SrZnAl2 (R3m)

SrZnAl2 was modelled from SrCuAl2 (R3m) by replacing Cu by Zn.

The geometry is from r2SCAN (500 eV cutoff) under symmetry constraints. Values from PBEsol follow a separate relaxation.

Computing times, on virtual CPUs of a shared AMD EPYC server
Method | k-points | One run
r2SCAN | 11×11×11 | 50 s on 1 CPU
PBEsol | 11×11×11 | 42 s on 1 CPU
r2SCAN+rVV10 | 11×11×11 | 42 s on 1 CPU
HSE06 | 9×9×9 | 51 s on 6 CPUs
One run is the wall time to compute the 4-atom cell from scratch, at fixed geometry with those k-points, plus any analysis of its bands, orbitals and charges, which differs between methods.

The plasma energy is the unscreened one, from the bands' slopes on the Fermi surface, which was sampled on a fine grid of its own, and not on the k-mesh. It is not the plasmon's energy, which is shifted by transitions between bands. Among metals that have been measured, Drude fits to optical data mostly come within 10% of such values for simple and noble metals. They are up to about 40% lower for transition metals and their compounds, and lower still for strongly correlated ones. The mean over directions is a root mean square. The resistivity is only the part that phonons cause in a perfect, ordered crystal, by the Boltzmann equation with harmonic phonons and no thermal expansion. In tests, half of 74 compounds measured 1.1 to 2 times r2SCAN's value, or 1.2 to 2.1 times PBEsol's, in part from their defects. A quarter measured more, carbides often several times as much, and a few about a third less than was computed. With a mean free path under about 3 nm a real metal's resistivity begins to saturate. That is left out, and may be why PBEsol puts titanium's and vanadium's about 25% high. Vanadium's is 60% high in r2SCAN, which makes its coupling too strong. The mean over directions is the inverse of the mean conductivity, and is near a polycrystal's value.

The crystal is trigonal (R3m). Its primitive cell in fractional coordinates:
a, b, c = 4.348, 4.348, 6.375 Å; α, β, γ = 109.94°, 90°, 120°
Al 0.5212 0.0425 0.5637
Al 0.7932 0.5865 0.3797
Zn 0.2014 0.4028 0.6042
Sr 0.9996 0.9992 0.9988

Method | Formation energy (eV/atom) | Volume per atom (Å³) | Resistivity from phonons at 300 K (mean over directions), in μΩ cm | Drude plasma energy (mean over directions), in eV
r2SCAN | −0.196 | 23.98 | 55.5 | 4.46
PBEsol | −0.148 | 23.34 | 66.2 | 4.70

It has no band gap in r2SCAN. It has none in HSE06 either.

At 0 K, r2SCAN finds no imaginary vibration in a supercell of 256 atoms.